Crystal record: Y3LuW4N12 (C2)

Y3LuW4N12 was modelled from YWN3 (C2/c) by replacing 25% of the Y by Lu in an ordered pattern.

Method
HSE06: hybrid DFT (VASP), gave the structure
r2SCAN: meta-GGA DFT (VASP), relaxed for itself
SevenNet-l3i5: machine-learned potential, relaxed for itself

Computing times, on virtual CPUs of a shared Intel Xeon server
Method | k-points | One run
HSE06 (VASP) | 2×2×2 | 25 min on 16 CPUs
r2SCAN (VASP) | 3×3×4 | 6.4 min on 4 CPUs
SevenNet-l3i5 | n/a | 2.3 s on 1 CPU
One run is the wall time to compute the 20-atom cell from scratch, at fixed geometry with those k-points, plus any analysis of its bands, orbitals and charges, which differs between methods. Semilocal runs correct the energies, forces and stresses of HSE06 (VASP) for a coarse k-mesh, and a single run's time leaves them out.

Spin-orbit coupling is left out of the properties listed below, though the crystal holds W. The HSE06 k-mesh is coarse, which can put its gap about 0.1 eV off.

Structure
The crystal is monoclinic, C2 (No. 5), with a = 11.011 Å, b = 9.505 Å, c = 6.216 Å, β = 111.7°. Its sites are N 4c (0.3896, 0.608, 0.100), 4c (0.3894, 0.393, 0.594), 4c (0.1317, 0.243, 0.413), 4c (0.3677, 0.257, 0.090), 4c (0.3553, 0.008, 0.315), 4c (0.1425, 0.491, 0.184); Lu 2b (0, 0.089, 1/2); Y 2a (0, 0.912, 0), 2b (0, 0.710, 1/2), 2a (0, 0.290, 0); W 4c (0.2091, 0.409, 0.479), 4c (0.2906, 0.090, 0.020). Y has 6 N at 2.28 to 2.49 Å; Lu has 6 N at 2.26 to 2.41 Å; W has 4 N at 1.77 to 1.93 Å.

Properties
Property | HSE06 | r2SCAN | SevenNet-l3i5
Band gap (eV) | 3.32 | 2.62 | n/a
Formation energy (eV/atom) | −1.075 | −1.242 | −1.055
Volume per atom (Å³) | 15.11 | 14.99 | 15.72
Bulk modulus (GPa) | n/a | n/a | 90
Harmonic-mean hole mass (m_e) | n/a | 0.98 | n/a

In HSE06 the gap is indirect; the valence edge is mainly N p.

Stability
At 0 K, SevenNet-l3i5 finds no imaginary vibration in a supercell of 40 atoms. Its HSE06 energy of mixing from YWN3 and LuWN3 in the C2/c structure is −4 meV/atom.